RuCoNiSi6 (Imm2)

The starting structure is that of CoSi2 (Fm-3m), with 1/3 of the Co replaced by Ru and 1/3 of the Co replaced by Ni in one ordered arrangement.

How was it computed?
The geometry is from LDA (VASP, 450 eV cutoff) under symmetry constraints. Values from the machine-learned potential PET-OMat-S follow a separate relaxation.

Computing times, on virtual CPUs of a shared server
Method | k-points | One run
LDA (VASP) | 9×9×9 | 5.3 min on 2 CPUs
PET-OMat-S | n/a | under 1 s on 1 CPU
One run is the wall time to compute the 9-atom cell from scratch, at fixed geometry with those k-points, plus any analysis of its bands, orbitals and charges, which differs between methods.

A machine-learned potential finds that this structure, once disturbed, distorts and gains at least 20 meV per atom. The density of states is a broadened average over interpolated bands, and can be 20% or more from the value at the Fermi level itself. The properties listed below are for a state with no moment on Co or Ni. The k-mesh alone can make changes of about 3% in the density of states, so its trend here is hardly resolved.

Where are the atoms?
data_RuCoNiSi6
_symmetry_space_group_name_H-M 'Imm2'
_symmetry_Int_Tables_number 44
_cell_length_a 3.772
_cell_length_b 5.501
_cell_length_c 11.438
_cell_angle_alpha 90
_cell_angle_beta 90
_cell_angle_gamma 90
loop_
_atom_site_label
_atom_site_fract_x
_atom_site_fract_y
_atom_site_fract_z
Si1 0 0.261 0.4968
Si2 0 0.2559 0.8388
Si3 0 0.2286 0.1642
Co1 0 0 0.9966
Ni1 0 0 0.3362
Ru1 0 0 0.6675

What is known of its stability?
At 0 K, PET-OMat-S finds it unstable, with imaginary vibration in a supercell of 72 atoms (down to 94i cm⁻¹).

What does the calculation predict?
Property | LDA | PET-OMat-S
Formation energy (eV/atom) | −0.495 | −0.378
Volume per atom (Å³) | 13.18 | 13.82
Bulk modulus (GPa) | n/a | 163
Density of states at E_F (states/eV per atom) | 0.34 | n/a

It has no band gap in LDA.